Relaxed structures: Ba4Nb2O9

In Ba4Nb2O9, every Ba atom was replaced by Mg or Ca. Each began in the structure of Ba4Nb2O9, and the atoms and the lattice relaxed within its symmetry.

Ba4Nb2O9 (P63/m), relaxed in r2SCAN+D3(BJ):
{"group": "P6_3/m", "cell": {"a": 6.071, "c": 16.457}, "sites": [["Ba", "2a", 0, 0, 0.25], ["Ba", "2b", 0, 0, 0], ["Ba", "4f", "1/3", "2/3", 0.1342], ["Nb", "4f", "1/3", "2/3", 0.659], ["O", "6h", 0.0423, 0.5692, 0.75], ["O", "12i", 0.1098, 0.3547, 0.6084]]}

Mg4Nb2O9 (P63/m), unstable to distortion according to a learned potential, relaxed in r2SCAN:
{"group": "P6_3/m", "cell": {"a": 5.219, "c": 14.063}, "sites": [["Mg", "2a", 0, 0, 0.25], ["Mg", "2b", 0, 0, 0], ["Mg", "4f", "1/3", "2/3", 0.1517], ["Nb", "4f", "1/3", "2/3", 0.6394], ["O", "6h", 0.0138, 0.6248, 0.75], ["O", "12i", 0.013, 0.3278, 0.5899]]}

Mg4Nb2O9 (P63/m), unstable to distortion according to a learned potential, relaxed in r2SCAN+D3(BJ):
{"group": "P6_3/m", "cell": {"a": 5.202, "c": 13.967}, "sites": [["Mg", "2a", 0, 0, 0.25], ["Mg", "2b", 0, 0, 0], ["Mg", "4f", "1/3", "2/3", 0.1516], ["Nb", "4f", "1/3", "2/3", 0.6389], ["O", "6h", 0.0135, 0.6245, 0.75], ["O", "12i", 0.0119, 0.3268, 0.5894]]}

Ca4Nb2O9 (P63/m), relaxed in r2SCAN:
{"group": "P6_3/m", "cell": {"a": 5.654, "c": 15.015}, "sites": [["Ca", "2a", 0, 0, 0.25], ["Ca", "2b", 0, 0, 0], ["Ca", "4f", "1/3", "2/3", 0.1439], ["Nb", "4f", "1/3", "2/3", 0.6492], ["O", "6h", 0.0303, 0.6042, 0.75], ["O", "12i", 0.0573, 0.3436, 0.5982]]}

Ca4Nb2O9 (P63/m), relaxed in r2SCAN+D3(BJ):
{"group": "P6_3/m", "cell": {"a": 5.639, "c": 14.905}, "sites": [["Ca", "2a", 0, 0, 0.25], ["Ca", "2b", 0, 0, 0], ["Ca", "4f", "1/3", "2/3", 0.1433], ["Nb", "4f", "1/3", "2/3", 0.6488], ["O", "6h", 0.0297, 0.604, 0.75], ["O", "12i", 0.0566, 0.343, 0.5976]]}
